Relaxed structures: CsKAgScCl6

In CsKAgScCl6, one Ag atom in 4 was replaced by Mg or Hg. All runs used one cell of 40 atoms, in which the atoms and the lattice relaxed.

Mg substituting for Ag in CsKAgScCl6 (F-43m), 1 in 4, spin-polarized, relaxed in r2SCAN (VASP):
{"group": "P-43m", "cell": {"a": 10.337}, "sites": [["Ag", "3d", 0, 0, 0.5], ["Cl", "6f", 0, 0, 0.2402], ["Cl", "6g", 0.2541, 0.5, 0.5], ["Cl", "12h", 0, 0.2597, 0.5], ["Cs", "4e", 0.2489, 0.2489, 0.7511], ["K", "4e", 0.2437, 0.2437, 0.2437], ["Mg", "1b", 0.5, 0.5, 0.5], ["Sc", "1a", 0, 0, 0], ["Sc", "3c", 0, 0.5, 0.5]]}

Mg substituting for Ag in CsKAgScCl6 (F-43m), 1 in 4, spin-polarized, relaxed in PBE (VASP):
{"group": "P-43m", "cell": {"a": 10.449}, "sites": [["Ag", "3d", 0, 0, 0.5], ["Cl", "6f", 0, 0, 0.2396], ["Cl", "6g", 0.2537, 0.5, 0.5], ["Cl", "12h", 0, 0.2611, 0.5], ["Cs", "4e", 0.249, 0.249, 0.751], ["K", "4e", 0.2429, 0.2429, 0.2429], ["Mg", "1b", 0.5, 0.5, 0.5], ["Sc", "1a", 0, 0, 0], ["Sc", "3c", 0, 0.5, 0.5]]}

Hg substituting for Ag in CsKAgScCl6 (F-43m), 1 in 4, relaxed in r2SCAN (VASP):
{"group": "P-43m", "cell": {"a": 10.471}, "sites": [["Ag", "3d", 0, 0, 0.5], ["Cl", "6f", 0, 0, 0.2384], ["Cl", "6g", 0.2335, 0.5, 0.5], ["Cl", "12h", 0, 0.2602, 0.5], ["Cs", "4e", 0.25, 0.25, 0.75], ["Hg", "1b", 0.5, 0.5, 0.5], ["K", "4e", 0.2434, 0.2434, 0.2434], ["Sc", "1a", 0, 0, 0], ["Sc", "3c", 0, 0.5, 0.5]]}

Hg substituting for Ag in CsKAgScCl6 (F-43m), 1 in 4, relaxed in PBE (VASP):
{"group": "P-43m", "cell": {"a": 10.593}, "sites": [["Ag", "3d", 0, 0, 0.5], ["Cl", "6f", 0, 0, 0.237], ["Cl", "6g", 0.232, 0.5, 0.5], ["Cl", "12h", 0, 0.2615, 0.5], ["Cs", "4e", 0.2498, 0.2498, 0.7502], ["Hg", "1b", 0.5, 0.5, 0.5], ["K", "4e", 0.2438, 0.2438, 0.2438], ["Sc", "1a", 0, 0, 0], ["Sc", "3c", 0, 0.5, 0.5]]}
